Trigonal Al2TeS from first principles

Al2TeS was built from Sc2TeS (R3m) by replacing Sc by Ga, then replacing Ga by Al.

We optimised the atoms and lattice with plane-wave PBEsol in our DFT code, keeping the symmetry. For comparison we relaxed it with the machine-learned potential PET-OMat-S and OFR2 (VASP).

Computing times, on virtual CPUs of a shared AMD EPYC server
Method | k-points | One run
PBEsol (our DFT code) | 11×11×11 | 54 s on 1 CPU
OFR2 (VASP) | 11×11×11 | not given
PET-OMat-S | n/a | under 1 s on 1 CPU
One run is the wall time to compute the 4-atom cell from scratch, at fixed geometry with those k-points, plus any analysis of its bands, orbitals and charges, which differs between methods.

A machine-learned potential finds that this structure, once disturbed, distorts and gains at least 87 meV per atom. The formation energy's elemental references include the S8 molecule. OFR2 is an orbital-free form of r2SCAN, made for metals, which takes the density's Laplacian in place of the kinetic energy density. The density of states is a broadened average over interpolated bands, and can be 20% or more from the value at the Fermi level itself.

data_Al2TeS
_symmetry_space_group_name_H-M 'R3m'
_symmetry_Int_Tables_number 160
_cell_length_a 3.759
_cell_length_b 3.759
_cell_length_c 20.348
_cell_angle_alpha 90
_cell_angle_beta 90
_cell_angle_gamma 120
loop_
_atom_site_label
_atom_site_fract_x
_atom_site_fract_y
_atom_site_fract_z
S1 0 0 0.3902
Al1 0 0 0.9947
Al2 0 0 0.8131
Te1 0 0 0.5732

Property | Method and value
Formation energy (eV/atom) | PBEsol gives −0.337, PET-OMat-S gives −0.277
Volume per atom (Å³) | PBEsol gives 20.75, PET-OMat-S gives 23.80, OFR2 gives 21.92
Bulk modulus (GPa) | PET-OMat-S gives 17
Density of states at E_F (states/eV per atom) | PBEsol gives 0.28, OFR2 gives 0.21

It has no band gap in PBEsol, and the states at the Fermi level are mainly Al p and Al s. r2SCAN in our DFT code has no result, as it relaxes the crystal to another structure. The hybrid HSE06 in our DFT code has no result, as it relaxes the crystal to another structure.

At 0 K, PBEsol finds no imaginary vibration at the zone centre, though PET-OMat-S finds it unstable, with imaginary vibration in a supercell of 16 atoms (down to 50i cm⁻¹).